Relaxed structures: Sc3RuAl2

In Sc3RuAl2, one Ru atom in 4 was replaced by Fe or Ni. All runs used one cell of 24 atoms, in which the atoms and the lattice relaxed.

Sc3RuAl2 (P4/mmm), relaxed in r2SCAN (our DFT code):
{"group": "P4/mmm", "cell": {"a": 3.314, "c": 9.981}, "sites": [["Al", "2h", 0.5, 0.5, 0.1765], ["Ru", "1d", 0.5, 0.5, 0.5], ["Sc", "1a", 0, 0, 0], ["Sc", "2g", 0, 0, 0.3506]]}

Sc3RuAl2 (P4/mmm), relaxed in PBEsol (our DFT code):
{"group": "P4/mmm", "cell": {"a": 3.282, "c": 9.933}, "sites": [["Al", "2h", 0.5, 0.5, 0.1761], ["Ru", "1d", 0.5, 0.5, 0.5], ["Sc", "1a", 0, 0, 0], ["Sc", "2g", 0, 0, 0.3508]]}

Sc3RuAl2 (P4/mmm), relaxed in SOGGA (VASP):
{"group": "P4/mmm", "cell": {"a": 3.28, "c": 9.914}, "sites": [["Al", "2h", 0.5, 0.5, 0.1764], ["Ru", "1d", 0.5, 0.5, 0.5], ["Sc", "1a", 0, 0, 0], ["Sc", "2g", 0, 0, 0.3506]]}

Sc3RuAl2 (P4/mmm), relaxed in HSE06 (our DFT code):
{"group": "P4/mmm", "cell": {"a": 3.31, "c": 9.98}, "sites": [["Al", "2h", 0.5, 0.5, 0.1764], ["Ru", "1d", 0.5, 0.5, 0.5], ["Sc", "1a", 0, 0, 0], ["Sc", "2g", 0, 0, 0.3511]]}

Sc3RuAl2 (P4/mmm), relaxed in HSE12 (our DFT code):
{"group": "P4/mmm", "cell": {"a": 3.308, "c": 9.961}, "sites": [["Al", "2h", 0.5, 0.5, 0.1764], ["Ru", "1d", 0.5, 0.5, 0.5], ["Sc", "1a", 0, 0, 0], ["Sc", "2g", 0, 0, 0.3511]]}

Fe substituting for Ru in Sc3RuAl2 (P4/mmm), 1 in 4, relaxed in r2SCAN (our DFT code):
{"group": "I4/mmm", "cell": {"a": 6.597, "c": 20.031}, "sites": [["Al", "4e", 0, 0, 0.1608], ["Al", "4e", 0, 0, 0.338], ["Al", "8g", 0, 0.5, 0.1615], ["Fe", "2b", 0, 0, 0.5], ["Ru", "2a", 0, 0, 0], ["Ru", "4c", 0, 0.5, 0], ["Sc", "8f", 0.25, 0.25, 0.25], ["Sc", "16m", 0.2481, 0.2481, 0.4261]]}

Fe substituting for Ru in Sc3RuAl2 (P4/mmm), 1 in 4, relaxed in PBEsol (our DFT code):
{"group": "I4/mmm", "cell": {"a": 6.531, "c": 19.941}, "sites": [["Al", "4e", 0, 0, 0.1609], ["Al", "4e", 0, 0, 0.3377], ["Al", "8g", 0, 0.5, 0.1617], ["Fe", "2b", 0, 0, 0.5], ["Ru", "2a", 0, 0, 0], ["Ru", "4c", 0, 0.5, 0], ["Sc", "8f", 0.25, 0.25, 0.25], ["Sc", "16m", 0.2479, 0.2479, 0.4262]]}

Fe substituting for Ru in Sc3RuAl2 (P4/mmm), 1 in 4, relaxed in SOGGA (VASP):
{"group": "I4/mmm", "cell": {"a": 6.525, "c": 19.922}, "sites": [["Al", "4e", 0, 0, 0.1608], ["Al", "4e", 0, 0, 0.3378], ["Al", "8g", 0, 0.5, 0.1615], ["Fe", "2b", 0, 0, 0.5], ["Ru", "2a", 0, 0, 0], ["Ru", "4c", 0, 0.5, 0], ["Sc", "8f", 0.25, 0.25, 0.25], ["Sc", "16m", 0.2479, 0.2479, 0.4262]]}

Fe substituting for Ru in Sc3RuAl2 (P4/mmm), 1 in 4, relaxed in HSE06 (our DFT code):
{"group": "I4/mmm", "cell": {"a": 6.596, "c": 20.025}, "sites": [["Al", "4e", 0, 0, 0.161], ["Al", "4e", 0, 0, 0.3379], ["Al", "8g", 0, 0.5, 0.1615], ["Fe", "2b", 0, 0, 0.5], ["Ru", "2a", 0, 0, 0], ["Ru", "4c", 0, 0.5, 0], ["Sc", "8f", 0.25, 0.25, 0.25], ["Sc", "16m", 0.2484, 0.2484, 0.4263]]}

Fe substituting for Ru in Sc3RuAl2 (P4/mmm), 1 in 4, relaxed in HSE12 (our DFT code):
{"group": "I4/mmm", "cell": {"a": 6.592, "c": 20.008}, "sites": [["Al", "4e", 0, 0, 0.1611], ["Al", "4e", 0, 0, 0.3379], ["Al", "8g", 0, 0.5, 0.1615], ["Fe", "2b", 0, 0, 0.5], ["Ru", "2a", 0, 0, 0], ["Ru", "4c", 0, 0.5, 0], ["Sc", "8f", 0.25, 0.25, 0.25], ["Sc", "16m", 0.2486, 0.2486, 0.4263]]}

Ni substituting for Ru in Sc3RuAl2 (P4/mmm), 1 in 4, relaxed in r2SCAN (our DFT code):
{"group": "I4/mmm", "cell": {"a": 6.595, "c": 20.085}, "sites": [["Al", "4e", 0, 0, 0.1615], ["Al", "4e", 0, 0, 0.3363], ["Al", "8g", 0, 0.5, 0.1616], ["Ni", "2b", 0, 0, 0.5], ["Ru", "2a", 0, 0, 0], ["Ru", "4c", 0, 0.5, 0], ["Sc", "8f", 0.25, 0.25, 0.25], ["Sc", "16m", 0.25, 0.25, 0.0747]]}

Ni substituting for Ru in Sc3RuAl2 (P4/mmm), 1 in 4, relaxed in PBEsol (our DFT code):
{"group": "I4/mmm", "cell": {"a": 6.532, "c": 19.991}, "sites": [["Al", "4e", 0, 0, 0.1615], ["Al", "4e", 0, 0, 0.3363], ["Al", "8g", 0, 0.5, 0.1617], ["Ni", "2b", 0, 0, 0.5], ["Ru", "2a", 0, 0, 0], ["Ru", "4c", 0, 0.5, 0], ["Sc", "8f", 0.25, 0.25, 0.25], ["Sc", "16m", 0.2499, 0.2499, 0.4255]]}

Ni substituting for Ru in Sc3RuAl2 (P4/mmm), 1 in 4, relaxed in SOGGA (VASP):
{"group": "I4/mmm", "cell": {"a": 6.53, "c": 19.951}, "sites": [["Al", "4e", 0, 0, 0.1614], ["Al", "4e", 0, 0, 0.3364], ["Al", "8g", 0, 0.5, 0.1616], ["Ni", "2b", 0, 0, 0.5], ["Ru", "2a", 0, 0, 0], ["Ru", "4c", 0, 0.5, 0], ["Sc", "8f", 0.25, 0.25, 0.25], ["Sc", "16m", 0.2499, 0.2499, 0.4254]]}

Ni substituting for Ru in Sc3RuAl2 (P4/mmm), 1 in 4, relaxed in HSE06 (our DFT code):
{"group": "I4/mmm", "cell": {"a": 6.589, "c": 20.074}, "sites": [["Al", "4e", 0, 0, 0.1618], ["Al", "4e", 0, 0, 0.3359], ["Al", "8g", 0, 0.5, 0.1618], ["Ni", "2b", 0, 0, 0.5], ["Ru", "2a", 0, 0, 0], ["Ru", "4c", 0, 0.5, 0], ["Sc", "8f", 0.25, 0.25, 0.25], ["Sc", "16m", 0.2496, 0.2496, 0.0746]]}

Ni substituting for Ru in Sc3RuAl2 (P4/mmm), 1 in 4, relaxed in HSE12 (our DFT code):
{"group": "I4/mmm", "cell": {"a": 6.585, "c": 20.024}, "sites": [["Al", "4e", 0, 0, 0.1618], ["Al", "4e", 0, 0, 0.3357], ["Al", "8g", 0, 0.5, 0.1618], ["Ni", "2b", 0, 0, 0.5], ["Ru", "2a", 0, 0, 0], ["Ru", "4c", 0, 0.5, 0], ["Sc", "8f", 0.25, 0.25, 0.25], ["Sc", "16m", 0.2495, 0.2495, 0.0748]]}
